Relaxed structures: In2Ga2SSe3

One point defect at a time was put into In2Ga2SSe3: Ga vacancy (next to 1 In and 3 S); Se vacancy (site 3 of 3); Ga-on-In antisite (site 1 of 2). The perfect cell has 32 atoms. Its lattice was held, and the atoms relaxed.

A neutral Ga vacancy (next to 1 In and 3 S) in In2Ga2SSe3 (R3m), 32-atom cell, spin-polarized, relaxed in PBE+D3(BJ) (VASP):
{"group": "R3m", "cell": {"a": 7.703, "c": 48.469}, "sites": [["Ga", "3a", 0, 0, 0.5309], ["Ga", "9b", 0.0021, 0.5011, 0.5313], ["Ga", "9b", 0.1671, 0.3342, 0.3038], ["In", "3a", 0, 0, 0.4766], ["In", "3a", 0, 0, 0.9983], ["In", "9b", 0.0017, 0.5009, 0.4769], ["In", "9b", 0.0111, 0.5056, 0.0249], ["S", "3a", 0, 0, 0.2834], ["S", "9b", 0.174, 0.348, 0.6238], ["Se", "3a", 0, 0, 0.3893], ["Se", "3a", 0, 0, 0.7808], ["Se", "3a", 0, 0, 0.8889], ["Se", "9b", 0.0015, 0.5007, 0.7815], ["Se", "9b", 0.167, 0.3341, 0.2214], ["Se", "9b", 0.1901, 0.3803, 0.7094]]}

A neutral Se vacancy (site 3 of 3) in In2Ga2SSe3 (R3m), 32-atom cell, relaxed in PBE+D3(BJ) (VASP):
{"group": "R3m", "cell": {"a": 7.703, "c": 48.469}, "sites": [["Ga", "3a", 0, 0, 0.0295], ["Ga", "3a", 0, 0, 0.4702], ["Ga", "9b", 0.0054, 0.5027, 0.4702], ["Ga", "9b", 0.1674, 0.3348, 0.3626], ["In", "3a", 0, 0, 0.5242], ["In", "3a", 0, 0, 0.9754], ["In", "9b", 0.039, 0.5195, 0.5252], ["In", "9b", 0.1676, 0.3351, 0.3084], ["S", "3a", 0, 0, 0.7818], ["S", "9b", 0.0003, 0.5002, 0.7839], ["Se", "3a", 0, 0, 0.2802], ["Se", "3a", 0, 0, 0.3859], ["Se", "9b", 0.0042, 0.5021, 0.8851], ["Se", "9b", 0.1667, 0.3335, 0.7197], ["Se", "9b", 0.1676, 0.3352, 0.6128]]}

A neutral Ga-on-In antisite (site 1 of 2) in In2Ga2SSe3 (R3m), 32-atom cell, relaxed in PBE+D3(BJ) (VASP):
{"group": "R3m", "cell": {"a": 7.703, "c": 48.469}, "sites": [["Ga", "3a", 0, 0, 0.0298], ["Ga", "3a", 0, 0, 0.4727], ["Ga", "3a", 0, 0, 0.5243], ["Ga", "9b", 0.001, 0.5005, 0.0299], ["Ga", "9b", 0.0027, 0.5013, 0.4693], ["In", "3a", 0, 0, 0.9758], ["In", "9b", 0.001, 0.5005, 0.9758], ["In", "9b", 0.006, 0.503, 0.5232], ["S", "3a", 0, 0, 0.7818], ["S", "9b", 0.1688, 0.3376, 0.1173], ["Se", "3a", 0, 0, 0.2801], ["Se", "3a", 0, 0, 0.3871], ["Se", "3a", 0, 0, 0.8864], ["Se", "9b", 0.0004, 0.5002, 0.2805], ["Se", "9b", 0.1668, 0.3336, 0.7201], ["Se", "9b", 0.1737, 0.3473, 0.2165]]}
